Tetragonal SrCaPt4Sb4 from first principles

SrCaPt4Sb4 was derived from SrPt2Sb2 (P4/nmm) by making a 2 + 2 superlattice of Sr and Ca (001) planes.

How was it computed?
Structure relaxed by r2SCAN in the program VASP. Relaxed separately: PBEsol (VASP) and the machine-learned potential PET-MAD-S 1.6.

Computing times, on virtual CPUs of a shared Intel Xeon server
Method | k-points | One run
r2SCAN (VASP) | 7×7×2 | not given
r2SCAN (GPAW) | 7×7×2 | 40 min on 8 CPUs
PBEsol (VASP) | 7×7×2 | not given
MS-PBEl (VASP) | 7×7×2 | not given
PET-MAD-S 1.6 | n/a | under 1 s on 1 CPU
One run is the wall time to compute the 20-atom cell from scratch, at fixed geometry with those k-points, plus any analysis of its bands, orbitals and charges, which differs between methods.

A machine-learned potential finds that this structure, once disturbed, distorts and gains at least 19 meV per atom. The density of states is a broadened average over interpolated bands, and can be 20% or more from the value at the Fermi level itself. The k-mesh alone can make changes of about 3% in the density of states, so its trend here is hardly resolved.

Where are the atoms?
The crystal is tetragonal (P4/nmm). Its primitive cell in extended XYZ format, in Å:
20
Lattice="4.6715 0 0 0 4.6715 0 0 0 21.1512" pbc="T T T"
Ca 2.336 0 2.464
Ca 0 2.336 8.112
Sr 2.336 0 13.095
Sr 0 2.336 18.632
Sb 0 0 5.288
Sb 0 0 15.863
Sb 2.336 2.336 5.288
Sb 2.336 2.336 15.863
Sb 2.336 0 9.202
Sb 2.336 0 19.841
Sb 0 2.336 1.374
Sb 0 2.336 11.885
Pt 0 0 0.053
Pt 0 0 10.522
Pt 2.336 2.336 0.053
Pt 2.336 2.336 10.522
Pt 2.336 0 6.613
Pt 2.336 0 17.207
Pt 0 2.336 3.963
Pt 0 2.336 14.52

What does the calculation predict?
Method | Formation energy (eV/atom) | Volume per atom (Å³) | Density of states within 0.4 eV of E_F (states/eV per atom)
r2SCAN | −0.817 | 23.08 | 0.45
PBEsol | −0.737 | 22.65 | 0.46
PET-MAD-S 1.6 | −0.807 | 23.02 | n/a

It has no band gap in r2SCAN, and the states at the Fermi level are mainly Pt d and Sb p.

What is known of its stability?
At 0 K, PET-MAD-S 1.6 finds it unstable, with imaginary vibration at the zone centre (down to 58i cm⁻¹).